Computed properties of TaNb3WC5 (P3m1)

This crystal was modelled from TaNb3WN5 (P3m1; itself made from NbN by substitution) by replacing N by C.

Method
The geometry is from PBEsol (VASP, 520 eV cutoff) under symmetry constraints. Values from the machine-learned potential MACE-MPA-0 follow a separate relaxation.

Computing times, on virtual CPUs of a shared server
Method | k-points | One run
PBEsol (VASP) | 12×12×2 | 2.2 min on 1 CPU
MACE-MPA-0 | n/a | under 1 s on 1 CPU
One run is the wall time to compute the 10-atom cell from scratch, at fixed geometry with those k-points, plus any analysis of its bands, orbitals and charges, which differs between methods.

The density of states is a broadened average over interpolated bands, and can be 20% or more from the value at the Fermi level itself. The formation energy's elemental references include diamond-cubic C.

Structure
data_TaNb3WC5
_symmetry_space_group_name_H-M 'P3m1'
_symmetry_Int_Tables_number 156
_cell_length_a 2.996
_cell_length_b 2.996
_cell_length_c 14.286
_cell_angle_alpha 90
_cell_angle_beta 90
_cell_angle_gamma 120
loop_
_atom_site_label
_atom_site_fract_x
_atom_site_fract_y
_atom_site_fract_z
C1 0 0 0
C2 0 0 0.7983
C3 0 0 0.5951
C4 0 0 0.4052
C5 0 0 0.2015
Nb1 0.3333 0.6667 0.8999
Nb2 0.3333 0.6667 0.3005
Nb3 0.3333 0.6667 0.1002
Ta1 0.3333 0.6667 0.6994
W1 0.3333 0.6667 0.4999

Stability
At 0 K, MACE-MPA-0 finds no imaginary vibration in a supercell of 40 atoms.

Properties
Property | PBEsol | MACE-MPA-0
Formation energy (eV/atom) | −0.221 | −0.192
Volume per atom (Å³) | 11.10 | 11.40
Bulk modulus (GPa) | n/a | 345
Density of states at E_F (states/eV per atom) | 0.63 | n/a

It has no band gap in PBEsol.